Relaxed structures: RbLiS

Films of RbLiS with (100) faces were cut to different thicknesses. Each has the bulk's composition, and bare surfaces. The in-plane lattice was held at the bulk's, and all atoms relaxed.

RbLiS (P4/nmm), relaxed in PBEsol (GPAW):
{"group": "P4/nmm", "origin": 2, "cell": {"a": 4.375, "c": 7.195}, "sites": [["Li", "2a", 0.25, 0.75, 0], ["Rb", "2c", 0.25, 0.25, 0.3404], ["S", "2c", 0.25, 0.25, 0.8219]]}

The (100) surface of RbLiS (P4/nmm), 6.5 Å film, relaxed in PBEsol (GPAW):
9
Lattice="4.3743 0 0 0 7.1968 0 0 0 17.3632" pbc="T T F"
Rb 0 2.538 6.357
S 0 6.031 6.578
Li 2.187 6.909 6.732
Li 0 0.078 8.682
S 2.187 1.442 8.682
Rb 2.187 4.684 8.682
Li 2.187 6.909 10.631
S 0 6.031 10.786
Rb 0 2.538 11.006

The (100) surface of RbLiS (P4/nmm), 8.7 Å film, relaxed in PBEsol (GPAW):
12
Lattice="4.3743 0 0 0 7.1968 0 0 0 19.5448" pbc="T T F"
Rb 0 2.418 6.316
S 0 5.694 6.702
Li 2.187 6.658 6.72
S 2.187 1.233 8.508
Li 0 7.138 8.666
Rb 2.187 4.628 8.87
Rb 0 2.569 10.675
Li 2.187 0.059 10.879
S 0 5.964 11.037
Li 0 0.539 12.825
S 2.187 1.503 12.843
Rb 2.187 4.779 13.228

The (100) surface of RbLiS (P4/nmm), 10.9 Å film, relaxed in PBEsol (GPAW):
15
Lattice="4.3743 0 0 0 7.1968 0 0 0 21.7264" pbc="T T F"
Rb 0 2.56 6.327
S 0 5.901 6.623
Li 2.187 6.834 6.705
Li 0 0.062 8.635
S 2.187 1.392 8.569
Rb 2.187 4.719 8.782
Li 2.187 0.08 10.863
Rb 0 2.465 10.863
S 0 6.072 10.863
Rb 2.187 4.719 12.945
Li 0 0.062 13.091
S 2.187 1.392 13.157
Li 2.187 6.834 15.022
S 0 5.901 15.103
Rb 0 2.56 15.399

The (100) surface of RbLiS (P4/nmm), 13.1 Å film, relaxed in PBEsol (GPAW):
18
Lattice="4.3743 0 0 0 7.1968 0 0 0 23.908" pbc="T T F"
Rb 0 2.366 6.32
S 0 5.673 6.658
Li 2.187 6.619 6.713
S 2.187 1.192 8.537
Li 0 7.071 8.646
Rb 2.187 4.533 8.824
Rb 0 2.375 10.797
Li 2.187 7.155 10.829
S 0 5.898 10.925
S 2.187 1.299 12.983
Li 0 0.042 13.079
Rb 2.187 4.822 13.111
Rb 0 2.663 15.084
Li 2.187 0.126 15.262
S 0 6.005 15.371
Li 0 0.578 17.195
S 2.187 1.524 17.25
Rb 2.187 4.831 17.588
